Relaxed structures: Lu2TaNbO8

Biaxial strain was applied to Lu2TaNbO8 in the (010) plane. Positive strain is tensile. Indices refer to the conventional cell of the ordered crystal (P2). The atoms and the rest of the lattice relaxed, so that the only stress is the imposed one.

Lu2TaNbO8 (P2), -2.4% biaxial strain in the (010) plane, relaxed in PBE:
{"group": "P2", "cell": {"a": 4.967, "b": 5.716, "c": 5.139, "beta": 95.76}, "sites": [["Lu", "1a", 0, 0.7781, 0], ["Lu", "1b", 0, 0.2199, 0.5], ["Nb", "1c", 0.5, 0.3089, 0], ["O", "2e", 0.2452, 0.0969, 0.8498], ["O", "2e", 0.2459, 0.9047, 0.3483], ["O", "2e", 0.2699, 0.5789, 0.7686], ["O", "2e", 0.2721, 0.422, 0.2695], ["Ta", "1d", 0.5, 0.6878, 0.5]]}

Lu2TaNbO8 (P2), -1.2% biaxial strain in the (010) plane, relaxed in PBE:
{"group": "P2", "cell": {"a": 5.028, "b": 5.607, "c": 5.202, "beta": 95.76}, "sites": [["Lu", "1a", 0, 0.7726, 0], ["Lu", "1b", 0, 0.2258, 0.5], ["Nb", "1c", 0.5, 0.3047, 0], ["O", "2e", 0.2459, 0.0926, 0.8474], ["O", "2e", 0.2469, 0.9091, 0.3459], ["O", "2e", 0.2676, 0.5749, 0.7594], ["O", "2e", 0.2707, 0.4261, 0.2607], ["Ta", "1d", 0.5, 0.6914, 0.5]]}

Lu2TaNbO8 (P2), +1.2% biaxial strain in the (010) plane, relaxed in PBE:
{"group": "P2", "cell": {"a": 5.15, "b": 5.409, "c": 5.328, "beta": 95.76}, "sites": [["Lu", "1a", 0, 0.7634, 0], ["Lu", "1b", 0, 0.2352, 0.5], ["Nb", "1c", 0.5, 0.2965, 0], ["O", "2e", 0.2476, 0.082, 0.8467], ["O", "2e", 0.2496, 0.92, 0.3452], ["O", "2e", 0.2629, 0.5645, 0.7389], ["O", "2e", 0.2681, 0.4367, 0.2408], ["Ta", "1d", 0.5, 0.6984, 0.5]]}

Lu2TaNbO8 (P2), +2.4% biaxial strain in the (010) plane, relaxed in PBE:
{"group": "P2", "cell": {"a": 5.211, "b": 5.322, "c": 5.392, "beta": 95.76}, "sites": [["Lu", "1a", 0, 0.7604, 0], ["Lu", "1b", 0, 0.2375, 0.5], ["Nb", "1c", 0.5, 0.2931, 0], ["O", "2e", 0.2489, 0.0756, 0.8489], ["O", "2e", 0.2512, 0.9265, 0.3474], ["O", "2e", 0.2613, 0.5578, 0.7278], ["O", "2e", 0.2675, 0.4439, 0.2299], ["Ta", "1d", 0.5, 0.7014, 0.5]]}

Lu2TaNbO8 (P2), +2.4% biaxial strain in the (010) plane, other dimensions held, relaxed in PBE:
{"group": "P2", "cell": {"a": 5.211, "b": 5.507, "c": 5.392, "beta": 95.76}, "sites": [["Lu", "1a", 0, 0.7756, 0], ["Lu", "1b", 0, 0.2215, 0.5], ["Nb", "1c", 0.5, 0.3075, 0], ["O", "2e", 0.2442, 0.0974, 0.8528], ["O", "2e", 0.245, 0.9046, 0.3513], ["O", "2e", 0.2749, 0.5806, 0.7621], ["O", "2e", 0.2781, 0.4209, 0.2638], ["Ta", "1d", 0.5, 0.6884, 0.5]]}
